Relaxed structures: CoFe

The crystal structure of CoFe was changed from P-6m2 to Cmmm or CsCl type. The composition was held, and the atoms and the lattice relaxed within each structure's symmetry.

CoFe (P-6m2), relaxed in PBE (ABINIT):
{"group": "P-6m2", "cell": {"a": 2.458, "c": 3.92}, "sites": [["Co", "1e", "2/3", "1/3", 0], ["Fe", "1b", 0, 0, 0.5]]}

CoFe (P-6m2), relaxed in r2SCAN (GPAW):
{"group": "P-6m2", "cell": {"a": 2.438, "c": 3.89}, "sites": [["Co", "1e", "2/3", "1/3", 0], ["Fe", "1b", 0, 0, 0.5]]}

CoFe (P-6m2), relaxed in LDA (CP2K):
{"group": "P-6m2", "cell": {"a": 2.406, "c": 3.842}, "sites": [["Co", "1e", "2/3", "1/3", 0], ["Fe", "1b", 0, 0, 0.5]]}

CoFe (Cmmm), spin-polarized, relaxed in PBEsol (VASP):
{"group": "Cmmm", "cell": {"a": 2.779, "b": 3.975, "c": 3.939}, "sites": [["Co", "2a", 0, 0, 0], ["Fe", "2c", 0, 0.5, 0.5]]}
